Crystal record: Pb7S6Se (C2/m)

The starting structure is that of PbS (Fm-3m), with 1/7 of the S replaced by Se in one ordered arrangement.

We optimised the atoms and lattice with plane-wave r2SCAN in our DFT code, keeping the symmetry. We then ran the hybrid HSE06@PBE (GPAW) on the result. For comparison we relaxed it with PBE (our DFT code).

Computing times, on virtual CPUs of a shared Intel Xeon (Granite Rapids) server
Method | k-points | One run
r2SCAN (our DFT code) | 6×6×3 | 1.9 min on 6 CPUs
r2SCAN (VASP) | 6×6×3 | not given
PBE (our DFT code) | 6×6×3 | 2 min on 2 CPUs
r2SCAN+rVV10 (our DFT code) | 6×6×3 | 47 s on 4 CPUs
HSE06@PBE (GPAW) | 4×4×2 | not given
One run is the wall time to compute the 14-atom cell from scratch, at fixed geometry with those k-points, plus any analysis of its bands, orbitals and charges, which differs between methods.

Spin-orbit coupling is left out of the properties listed below, though the crystal holds Pb. The formation energy's elemental references include the S8 molecule.

The crystal is monoclinic (C2/m). Its primitive cell in POSCAR format:
Pb7S6Se
1.0
0 -4.2452 0
-9.253 2.1226 -0.0008
3.8951 0 -9.6393
S Se Pb
6 1 7
Direct
0.5719 0.1438 0.7133
0.4281 0.8562 0.2867
0.8559 0.7117 0.5665
0.2874 0.5747 0.8578
0.7126 0.4253 0.1422
0.1441 0.2883 0.4335
0 0 0
0.7146 0.4291 0.6446
0.1446 0.2893 0.9264
0.574 0.148 0.2223
0 0 0.5
0.426 0.852 0.7777
0.8554 0.7107 0.0736
0.2854 0.5709 0.3554

Property | Method and value
Band gap (eV) | r2SCAN gives 0.68, HSE06@PBE gives 0.78, PBE gives 0.48
Formation energy (eV/atom) | r2SCAN gives −0.688, PBE gives −0.557
Volume per atom (Å³) | r2SCAN gives 27.05, PBE gives 27.53
Bulk modulus (GPa) | PBE gives 52
Shear modulus (GPa) | PBE gives 30
Debye temperature from elasticity (K) | PBE gives 219

In r2SCAN the gap is direct; the valence edge is mainly S p and Pb s; the conduction edge is mainly Pb p.

The polar vibrations of monochalcogenides of Ge, Sn or Pb are sensitive to the pseudopotential, the basis and, with a narrow gap or none, the k-mesh. Under one functional, two programs can differ on them by tens of cm⁻¹, and even on whether the cell is stable, so a difference between methods needn't come from the functional. At 0 K, PBE finds no imaginary vibration at the zone centre.